Relaxed structures: ZrIrPtZn

In ZrIrPtZn, one Zr atom in 8 was replaced by Nb or Hf. All runs used one cell of 32 atoms, in which the atoms and the lattice relaxed.

ZrIrPtZn (I-4m2), relaxed in PBEsol (Quantum ESPRESSO):
{"group": "I-4m2", "cell": {"a": 4.092, "c": 7.428}, "sites": [["Ir", "2c", 0, 0.5, 0.25], ["Pt", "2d", 0, 0.5, 0.75], ["Zn", "2b", 0, 0, 0.5], ["Zr", "2a", 0, 0, 0]]}

ZrIrPtZn (I-4m2), relaxed in BEEF-vdW (VASP):
{"group": "I-4m2", "cell": {"a": 4.177, "c": 7.518}, "sites": [["Ir", "2c", 0, 0.5, 0.25], ["Pt", "2d", 0, 0.5, 0.75], ["Zn", "2b", 0, 0, 0.5], ["Zr", "2a", 0, 0, 0]]}

Nb substituting for Zr in ZrIrPtZn (I-4m2), 1 in 8, relaxed in r2SCAN (VASP):
{"group": "I-4m2", "cell": {"a": 8.235, "c": 14.923}, "sites": [["Ir", "8i", 0, 0.2449, 0.122], ["Ir", "8i", 0, 0.2502, 0.625], ["Nb", "2a", 0, 0, 0], ["Pt", "8i", 0, 0.2482, 0.876], ["Pt", "8i", 0, 0.2511, 0.3752], ["Zn", "2c", 0, 0.5, 0.25], ["Zn", "2d", 0, 0.5, 0.75], ["Zn", "4e", 0, 0, 0.2513], ["Zn", "8g", 0.2484, 0.2484, 0], ["Zr", "2b", 0, 0, 0.5], ["Zr", "4f", 0, 0.5, 0.5001], ["Zr", "8h", 0.2497, 0.2503, 0.25]]}

Nb substituting for Zr in ZrIrPtZn (I-4m2), 1 in 8, relaxed in PBEsol (Quantum ESPRESSO):
{"group": "I-4m2", "cell": {"a": 8.139, "c": 14.929}, "sites": [["Ir", "8i", 0, 0.2451, 0.1222], ["Ir", "8i", 0, 0.2503, 0.6249], ["Nb", "2a", 0, 0, 0], ["Pt", "8i", 0, 0.2483, 0.8759], ["Pt", "8i", 0, 0.2512, 0.3752], ["Zn", "2c", 0, 0.5, 0.25], ["Zn", "2d", 0, 0.5, 0.75], ["Zn", "4e", 0, 0, 0.2514], ["Zn", "8g", 0.2483, 0.2483, 0], ["Zr", "2b", 0, 0, 0.5], ["Zr", "4f", 0, 0.5, 0.5], ["Zr", "8h", 0.2498, 0.2502, 0.25]]}

Nb substituting for Zr in ZrIrPtZn (I-4m2), 1 in 8, relaxed in BEEF-vdW (VASP):
{"group": "I-4m2", "cell": {"a": 8.306, "c": 15.102}, "sites": [["Ir", "8i", 0, 0.2448, 0.1221], ["Ir", "8i", 0, 0.2503, 0.6249], ["Nb", "2a", 0, 0, 0], ["Pt", "8i", 0, 0.2482, 0.8759], ["Pt", "8i", 0, 0.2513, 0.3753], ["Zn", "2c", 0, 0.5, 0.25], ["Zn", "2d", 0, 0.5, 0.75], ["Zn", "4e", 0, 0, 0.2514], ["Zn", "8g", 0.2484, 0.2484, 0], ["Zr", "2b", 0, 0, 0.5], ["Zr", "4f", 0, 0.5, 0.5001], ["Zr", "8h", 0.2497, 0.2503, 0.25]]}

Hf substituting for Zr in ZrIrPtZn (I-4m2), 1 in 8, relaxed in r2SCAN (VASP):
{"group": "I-4m2", "cell": {"a": 8.281, "c": 14.825}, "sites": [["Hf", "2a", 0, 0, 0], ["Ir", "8i", 0, 0.249, 0.1243], ["Ir", "8i", 0, 0.2501, 0.625], ["Pt", "8i", 0, 0.2489, 0.8759], ["Pt", "8i", 0, 0.2501, 0.375], ["Zn", "2c", 0, 0.5, 0.25], ["Zn", "2d", 0, 0.5, 0.75], ["Zn", "4e", 0, 0, 0.2501], ["Zn", "8g", 0.2497, 0.2497, 0], ["Zr", "2b", 0, 0, 0.5], ["Zr", "4f", 0, 0.5, 0.0001], ["Zr", "8h", 0.2499, 0.2501, 0.75]]}

Hf substituting for Zr in ZrIrPtZn (I-4m2), 1 in 8, relaxed in PBEsol (Quantum ESPRESSO):
{"group": "I-4m2", "cell": {"a": 8.187, "c": 14.829}, "sites": [["Hf", "2a", 0, 0, 0], ["Ir", "8i", 0, 0.2494, 0.1245], ["Ir", "8i", 0, 0.2501, 0.625], ["Pt", "8i", 0, 0.2492, 0.8757], ["Pt", "8i", 0, 0.25, 0.375], ["Zn", "2c", 0, 0.5, 0.25], ["Zn", "2d", 0, 0.5, 0.75], ["Zn", "4e", 0, 0, 0.2501], ["Zn", "8g", 0.2499, 0.2499, 0], ["Zr", "2b", 0, 0, 0.5], ["Zr", "4f", 0, 0.5, 0.0001], ["Zr", "8h", 0.2499, 0.2501, 0.75]]}

Hf substituting for Zr in ZrIrPtZn (I-4m2), 1 in 8, relaxed in BEEF-vdW (VASP):
{"group": "I-4m2", "cell": {"a": 8.355, "c": 15.008}, "sites": [["Hf", "2a", 0, 0, 0], ["Ir", "8i", 0, 0.2491, 0.1244], ["Ir", "8i", 0, 0.2502, 0.625], ["Pt", "8i", 0, 0.249, 0.8758], ["Pt", "8i", 0, 0.2501, 0.375], ["Zn", "2c", 0, 0.5, 0.25], ["Zn", "2d", 0, 0.5, 0.75], ["Zn", "4e", 0, 0, 0.2501], ["Zn", "8g", 0.2499, 0.2499, 0], ["Zr", "2b", 0, 0, 0.5], ["Zr", "4f", 0, 0.5, 0.0001], ["Zr", "8h", 0.2499, 0.2501, 0.75]]}
